Relaxed structures: NiSi3P4

Biaxial strain was applied to NiSi3P4 in the (001) plane. Positive strain is tensile. The atoms and the rest of the lattice relaxed, so that the only stress is the imposed one.

NiSi3P4 (I-42m), relaxed in r2SCAN (VASP):
{"group": "I-42m", "cell": {"a": 5.163, "c": 10.359}, "sites": [["Ni", "2a", 0, 0, 0], ["P", "8i", 0.2415, 0.2415, 0.8813], ["Si", "2b", 0, 0, 0.5], ["Si", "4d", 0, 0.5, 0.25]]}

NiSi3P4 (I-42m), -1% biaxial strain in the (001) plane, relaxed in r2SCAN (VASP):
{"group": "I-42m", "cell": {"a": 5.112, "c": 10.449}, "sites": [["Ni", "2a", 0, 0, 0], ["P", "8i", 0.2414, 0.2414, 0.881], ["Si", "2b", 0, 0, 0.5], ["Si", "4d", 0, 0.5, 0.25]]}

NiSi3P4 (I-42m), -1% biaxial strain in the (001) plane, relaxed in PBEsol (GPAW):
{"group": "I-42m", "cell": {"a": 5.118, "c": 10.465}, "sites": [["Ni", "2a", 0, 0, 0], ["P", "8i", 0.2406, 0.2406, 0.8815], ["Si", "2b", 0, 0, 0.5], ["Si", "4d", 0, 0.5, 0.25]]}

NiSi3P4 (I-42m), -1% biaxial strain in the (001) plane, relaxed in LDA (Quantum ESPRESSO):
{"group": "I-42m", "cell": {"a": 5.078, "c": 10.39}, "sites": [["Ni", "2a", 0, 0, 0], ["P", "8i", 0.2403, 0.2403, 0.8816], ["Si", "2b", 0, 0, 0.5], ["Si", "4d", 0, 0.5, 0.25]]}

NiSi3P4 (I-42m), +1% biaxial strain in the (001) plane, relaxed in r2SCAN (VASP):
{"group": "I-42m", "cell": {"a": 5.215, "c": 10.266}, "sites": [["Ni", "2a", 0, 0, 0], ["P", "8i", 0.2416, 0.2416, 0.8816], ["Si", "2b", 0, 0, 0.5], ["Si", "4d", 0, 0.5, 0.25]]}

NiSi3P4 (I-42m), +1% biaxial strain in the (001) plane, relaxed in LDA (Quantum ESPRESSO):
{"group": "I-42m", "cell": {"a": 5.181, "c": 10.195}, "sites": [["Ni", "2a", 0, 0, 0], ["P", "8i", 0.2404, 0.2404, 0.8822], ["Si", "2b", 0, 0, 0.5], ["Si", "4d", 0, 0.5, 0.25]]}

NiSi3P4 (I-42m), +2% biaxial strain in the (001) plane, relaxed in r2SCAN (VASP):
{"group": "I-42m", "cell": {"a": 5.267, "c": 10.175}, "sites": [["Ni", "2a", 0, 0, 0], ["P", "8i", 0.2417, 0.2417, 0.8818], ["Si", "2b", 0, 0, 0.5], ["Si", "4d", 0, 0.5, 0.25]]}

NiSi3P4 (I-42m), +2% biaxial strain in the (001) plane, relaxed in LDA (Quantum ESPRESSO):
{"group": "I-42m", "cell": {"a": 5.232, "c": 10.095}, "sites": [["Ni", "2a", 0, 0, 0], ["P", "8i", 0.2405, 0.2405, 0.8824], ["Si", "2b", 0, 0, 0.5], ["Si", "4d", 0, 0.5, 0.25]]}

NiSi3P4 (I-42m), +2% biaxial strain in the (001) plane, other dimensions held, relaxed in r2SCAN (VASP):
{"group": "I-42m", "cell": {"a": 5.267, "c": 10.359}, "sites": [["Ni", "2a", 0, 0, 0], ["P", "8i", 0.2414, 0.2414, 0.8818], ["Si", "2b", 0, 0, 0.5], ["Si", "4d", 0, 0.5, 0.25]]}

NiSi3P4 (I-42m), +2% biaxial strain in the (001) plane, other dimensions held, relaxed in LDA (Quantum ESPRESSO):
{"group": "I-42m", "cell": {"a": 5.232, "c": 10.287}, "sites": [["Ni", "2a", 0, 0, 0], ["P", "8i", 0.2401, 0.2401, 0.8824], ["Si", "2b", 0, 0, 0.5], ["Si", "4d", 0, 0.5, 0.25]]}
